Relaxed structures: SrMg2Ag9

In SrMg2Ag9, one Ag atom in 27 (site 1 of 3) was replaced by Zn, Cd or In. All runs used one cell of 36 atoms, in which the atoms and the lattice relaxed.

SrMg2Ag9 (C2/m), relaxed in r2SCAN:
{"group": "C2/m", "cell": {"a": 9.697, "b": 5.596, "c": 9.556, "beta": 109.42}, "sites": [["Ag", "2d", 0, 0.5, 0.5], ["Ag", "4i", 0.0877, 0.5, 0.2581], ["Ag", "4i", 0.1672, 0.5, 0.9987], ["Ag", "8j", 0.1657, 0.2465, 0.7401], ["Mg", "4i", 0.1478, 0, 0.4438], ["Sr", "2a", 0, 0, 0]]}

SrMg2Ag9 (C2/m), relaxed in PBEsol:
{"group": "C2/m", "cell": {"a": 9.599, "b": 5.541, "c": 9.463, "beta": 109.49}, "sites": [["Ag", "2d", 0, 0.5, 0.5], ["Ag", "4i", 0.0877, 0.5, 0.258], ["Ag", "4i", 0.1671, 0.5, 0.999], ["Ag", "8j", 0.1657, 0.2466, 0.7405], ["Mg", "4i", 0.1471, 0, 0.4411], ["Sr", "2a", 0, 0, 0]]}

SrMg2Ag9 (C2/m), relaxed in r2SCAN+D3(BJ):
{"group": "C2/m", "cell": {"a": 9.619, "b": 5.553, "c": 9.491, "beta": 109.6}, "sites": [["Ag", "2d", 0, 0.5, 0.5], ["Ag", "4i", 0.0883, 0.5, 0.2591], ["Ag", "4i", 0.1667, 0.5, 0.9986], ["Ag", "8j", 0.1656, 0.2463, 0.7401], ["Mg", "4i", 0.1478, 0, 0.4429], ["Sr", "2a", 0, 0, 0]]}

Zn substituting for Ag (site 1 of 3) in SrMg2Ag9 (C2/m), 1 in 27, relaxed in r2SCAN:
{"group": "C2/m", "cell": {"a": 9.691, "b": 16.78, "c": 9.494, "beta": 109.63}, "sites": [["Ag", "4h", 0, 0.1651, 0.5], ["Ag", "4i", 0.0908, 0.5, 0.2694], ["Ag", "4i", 0.162, 0.5, 0.9953], ["Ag", "8j", 0.0883, 0.1658, 0.2578], ["Ag", "8j", 0.16, 0.416, 0.7292], ["Ag", "8j", 0.1645, 0.2515, 0.7401], ["Ag", "8j", 0.1674, 0.082, 0.7424], ["Ag", "8j", 0.1691, 0.1652, 0.0007], ["Mg", "4i", 0.1451, 0, 0.4419], ["Mg", "8j", 0.1478, 0.3326, 0.4414], ["Sr", "2a", 0, 0, 0], ["Sr", "4g", 0, 0.3323, 0], ["Zn", "2d", 0, 0.5, 0.5]]}

Zn substituting for Ag (site 1 of 3) in SrMg2Ag9 (C2/m), 1 in 27, relaxed in PBEsol:
{"group": "C2/m", "cell": {"a": 9.596, "b": 16.622, "c": 9.4, "beta": 109.67}, "sites": [["Ag", "4h", 0, 0.1655, 0.5], ["Ag", "4i", 0.0907, 0.5, 0.269], ["Ag", "4i", 0.1622, 0.5, 0.9956], ["Ag", "8j", 0.0882, 0.1658, 0.2576], ["Ag", "8j", 0.1602, 0.416, 0.7295], ["Ag", "8j", 0.1646, 0.2514, 0.7408], ["Ag", "8j", 0.1674, 0.082, 0.7424], ["Ag", "8j", 0.1691, 0.165, 0.0009], ["Mg", "4i", 0.1438, 0, 0.4395], ["Mg", "8j", 0.1472, 0.332, 0.4386], ["Sr", "2a", 0, 0, 0], ["Sr", "4g", 0, 0.3322, 0], ["Zn", "2d", 0, 0.5, 0.5]]}

Cd substituting for Ag (site 1 of 3) in SrMg2Ag9 (C2/m), 1 in 27, relaxed in r2SCAN:
{"group": "C2/m", "cell": {"a": 9.709, "b": 16.808, "c": 9.571, "beta": 109.39}, "sites": [["Ag", "4h", 0, 0.1666, 0.5], ["Ag", "4i", 0.0882, 0.5, 0.2569], ["Ag", "4i", 0.1673, 0.5, 0.9991], ["Ag", "8j", 0.0881, 0.167, 0.2582], ["Ag", "8j", 0.1648, 0.0821, 0.7403], ["Ag", "8j", 0.1654, 0.2511, 0.7404], ["Ag", "8j", 0.1658, 0.4151, 0.7415], ["Ag", "8j", 0.1665, 0.1668, 0.9985], ["Cd", "2d", 0, 0.5, 0.5], ["Mg", "4i", 0.1426, 0, 0.4424], ["Mg", "8j", 0.1491, 0.3311, 0.4419], ["Sr", "2a", 0, 0, 0], ["Sr", "4g", 0, 0.3334, 0]]}

Cd substituting for Ag (site 1 of 3) in SrMg2Ag9 (C2/m), 1 in 27, relaxed in PBEsol:
{"group": "C2/m", "cell": {"a": 9.611, "b": 16.634, "c": 9.479, "beta": 109.35}, "sites": [["Ag", "4h", 0, 0.1669, 0.5], ["Ag", "4i", 0.0877, 0.5, 0.2566], ["Ag", "4i", 0.1677, 0.5, 0.9996], ["Ag", "8j", 0.0877, 0.1668, 0.2578], ["Ag", "8j", 0.165, 0.0822, 0.7404], ["Ag", "8j", 0.1655, 0.2511, 0.7409], ["Ag", "8j", 0.1659, 0.4152, 0.7417], ["Ag", "8j", 0.1666, 0.1667, 0.9988], ["Cd", "2d", 0, 0.5, 0.5], ["Mg", "4i", 0.1412, 0, 0.4394], ["Mg", "8j", 0.1487, 0.3308, 0.4395], ["Sr", "2a", 0, 0, 0], ["Sr", "4g", 0, 0.3334, 0]]}

In substituting for Ag (site 1 of 3) in SrMg2Ag9 (C2/m), 1 in 27, relaxed in r2SCAN:
{"group": "C2/m", "cell": {"a": 9.722, "b": 16.802, "c": 9.592, "beta": 109.54}, "sites": [["Ag", "4h", 0, 0.1666, 0.5], ["Ag", "4i", 0.0889, 0.5, 0.2567], ["Ag", "4i", 0.1668, 0.5, 0.9994], ["Ag", "8j", 0.0885, 0.1675, 0.2587], ["Ag", "8j", 0.1638, 0.0819, 0.7407], ["Ag", "8j", 0.1655, 0.2509, 0.741], ["Ag", "8j", 0.166, 0.1665, 0.9986], ["Ag", "8j", 0.1662, 0.4149, 0.7424], ["In", "2d", 0, 0.5, 0.5], ["Mg", "4i", 0.1406, 0, 0.4419], ["Mg", "8j", 0.15, 0.3303, 0.4416], ["Sr", "2a", 0, 0, 0], ["Sr", "4g", 0, 0.3335, 0]]}

In substituting for Ag (site 1 of 3) in SrMg2Ag9 (C2/m), 1 in 27, relaxed in PBEsol:
{"group": "C2/m", "cell": {"a": 9.622, "b": 16.634, "c": 9.496, "beta": 109.49}, "sites": [["Ag", "4h", 0, 0.1667, 0.5], ["Ag", "4i", 0.0885, 0.5, 0.2565], ["Ag", "4i", 0.1672, 0.5, 0.9997], ["Ag", "8j", 0.0881, 0.1673, 0.2582], ["Ag", "8j", 0.1642, 0.0821, 0.7409], ["Ag", "8j", 0.1656, 0.2509, 0.7413], ["Ag", "8j", 0.1661, 0.1666, 0.9989], ["Ag", "8j", 0.1662, 0.4149, 0.7424], ["In", "2d", 0, 0.5, 0.5], ["Mg", "4i", 0.1389, 0, 0.4387], ["Mg", "8j", 0.1494, 0.3299, 0.4384], ["Sr", "2a", 0, 0, 0], ["Sr", "4g", 0, 0.3335, 0]]}

In substituting for Ag (site 1 of 3) in SrMg2Ag9 (C2/m), 1 in 27, relaxed in r2SCAN+D3(BJ):
{"group": "C2/m", "cell": {"a": 9.637, "b": 16.664, "c": 9.521, "beta": 109.42}, "sites": [["Ag", "4h", 0, 0.1669, 0.5], ["Ag", "4i", 0.0886, 0.5, 0.2567], ["Ag", "4i", 0.1673, 0.5, 0.9995], ["Ag", "8j", 0.088, 0.1674, 0.2584], ["Ag", "8j", 0.1643, 0.082, 0.74], ["Ag", "8j", 0.1657, 0.251, 0.7407], ["Ag", "8j", 0.1664, 0.4149, 0.7419], ["Ag", "8j", 0.1665, 0.1664, 0.9985], ["In", "2d", 0, 0.5, 0.5], ["Mg", "4i", 0.1407, 0, 0.4407], ["Mg", "8j", 0.1496, 0.3304, 0.4404], ["Sr", "2a", 0, 0, 0], ["Sr", "4g", 0, 0.3334, 0]]}
